Relaxed structures: Ti6CSb

In Ti6CSb, one Sb atom in 4 was replaced by As, Pb or Bi. All runs used one cell of 32 atoms, in which the atoms and the lattice relaxed.

As substituting for Sb in Ti6CSb (R-3), 1 in 4, relaxed in r2SCAN:
{"group": "R-3", "cell": {"a": 7.965, "c": 28.005}, "sites": [["As", "3a", 0, 0, 0], ["C", "6c", 0, 0, 0.1247], ["C", "6c", 0, 0, 0.3741], ["Sb", "3b", 0, 0, 0.5], ["Sb", "6c", 0, 0, 0.2505], ["Ti", "18f", 0.0721, 0.5057, 0.3296], ["Ti", "18f", 0.0793, 0.5053, 0.08], ["Ti", "18f", 0.0797, 0.5035, 0.8302], ["Ti", "18f", 0.0818, 0.5061, 0.5814]]}

As substituting for Sb in Ti6CSb (R-3), 1 in 4, relaxed in PBEsol:
{"group": "R-3", "cell": {"a": 7.888, "c": 27.8}, "sites": [["As", "3a", 0, 0, 0], ["C", "6c", 0, 0, 0.1248], ["C", "6c", 0, 0, 0.374], ["Sb", "3b", 0, 0, 0.5], ["Sb", "6c", 0, 0, 0.2506], ["Ti", "18f", 0.0726, 0.5024, 0.3298], ["Ti", "18f", 0.0803, 0.502, 0.0803], ["Ti", "18f", 0.0806, 0.4999, 0.8306], ["Ti", "18f", 0.083, 0.5031, 0.5818]]}

As substituting for Sb in Ti6CSb (R-3), 1 in 4, relaxed in HSE06:
{"group": "R-3", "cell": {"a": 7.938, "c": 27.832}, "sites": [["As", "3a", 0, 0, 0], ["C", "6c", 0, 0, 0.1247], ["C", "6c", 0, 0, 0.3741], ["Sb", "3b", 0, 0, 0.5], ["Sb", "6c", 0, 0, 0.2504], ["Ti", "18f", 0.0715, 0.5077, 0.3292], ["Ti", "18f", 0.0785, 0.5075, 0.0797], ["Ti", "18f", 0.0787, 0.5059, 0.8298], ["Ti", "18f", 0.081, 0.5081, 0.5811]]}

Pb substituting for Sb in Ti6CSb (R-3), 1 in 4, relaxed in r2SCAN:
{"group": "R-3", "cell": {"a": 8.019, "c": 28.141}, "sites": [["C", "6c", 0, 0, 0.1247], ["C", "6c", 0, 0, 0.375], ["Pb", "3b", 0, 0, 0.5], ["Sb", "3a", 0, 0, 0], ["Sb", "6c", 0, 0, 0.2504], ["Ti", "18f", 0.0781, 0.5746, 0.0797], ["Ti", "18f", 0.0786, 0.5734, 0.3302], ["Ti", "18f", 0.0793, 0.5751, 0.5802], ["Ti", "18f", 0.0828, 0.5797, 0.8308]]}

Pb substituting for Sb in Ti6CSb (R-3), 1 in 4, relaxed in PBEsol:
{"group": "R-3", "cell": {"a": 7.942, "c": 27.943}, "sites": [["C", "6c", 0, 0, 0.1247], ["C", "6c", 0, 0, 0.375], ["Pb", "3b", 0, 0, 0.5], ["Sb", "3a", 0, 0, 0], ["Sb", "6c", 0, 0, 0.2505], ["Ti", "18f", 0.0789, 0.5786, 0.0799], ["Ti", "18f", 0.0794, 0.577, 0.3305], ["Ti", "18f", 0.0801, 0.5792, 0.5805], ["Ti", "18f", 0.0821, 0.8331, 0.1646]]}

Pb substituting for Sb in Ti6CSb (R-3), 1 in 4, relaxed in HSE06:
{"group": "R-3", "cell": {"a": 7.998, "c": 27.93}, "sites": [["C", "6c", 0, 0, 0.1247], ["C", "6c", 0, 0, 0.375], ["Pb", "3b", 0, 0, 0.5], ["Sb", "3a", 0, 0, 0], ["Sb", "6c", 0, 0, 0.2504], ["Ti", "18f", 0.0771, 0.5704, 0.0793], ["Ti", "18f", 0.0776, 0.5694, 0.3298], ["Ti", "18f", 0.0783, 0.5707, 0.5798], ["Ti", "18f", 0.0817, 0.5753, 0.8303]]}

Bi substituting for Sb in Ti6CSb (R-3), 1 in 4, relaxed in r2SCAN:
{"group": "R-3", "cell": {"a": 8.024, "c": 28.135}, "sites": [["Bi", "3a", 0, 0, 0], ["C", "6c", 0, 0, 0.125], ["C", "6c", 0, 0, 0.3753], ["Sb", "3b", 0, 0, 0.5], ["Sb", "6c", 0, 0, 0.2497], ["Ti", "18f", 0.0772, 0.5038, 0.5794], ["Ti", "18f", 0.0788, 0.5053, 0.8302], ["Ti", "18f", 0.079, 0.5046, 0.0802], ["Ti", "18f", 0.0828, 0.5041, 0.3306]]}

Bi substituting for Sb in Ti6CSb (R-3), 1 in 4, relaxed in PBEsol:
{"group": "R-3", "cell": {"a": 7.951, "c": 27.916}, "sites": [["Bi", "3a", 0, 0, 0], ["C", "6c", 0, 0, 0.125], ["C", "6c", 0, 0, 0.3754], ["Sb", "3b", 0, 0, 0.5], ["Sb", "6c", 0, 0, 0.2497], ["Ti", "18f", 0.0778, 0.501, 0.5796], ["Ti", "18f", 0.0795, 0.5026, 0.8304], ["Ti", "18f", 0.0796, 0.5018, 0.0805], ["Ti", "18f", 0.0838, 0.5014, 0.3309]]}

Bi substituting for Sb in Ti6CSb (R-3), 1 in 4, relaxed in HSE06:
{"group": "R-3", "cell": {"a": 7.995, "c": 27.956}, "sites": [["Bi", "3a", 0, 0, 0], ["C", "6c", 0, 0, 0.1251], ["C", "6c", 0, 0, 0.3753], ["Sb", "3b", 0, 0, 0.5], ["Sb", "6c", 0, 0, 0.2498], ["Ti", "18f", 0.0765, 0.5061, 0.5791], ["Ti", "18f", 0.0781, 0.5074, 0.8299], ["Ti", "18f", 0.0782, 0.5069, 0.0799], ["Ti", "18f", 0.0819, 0.5065, 0.3303]]}
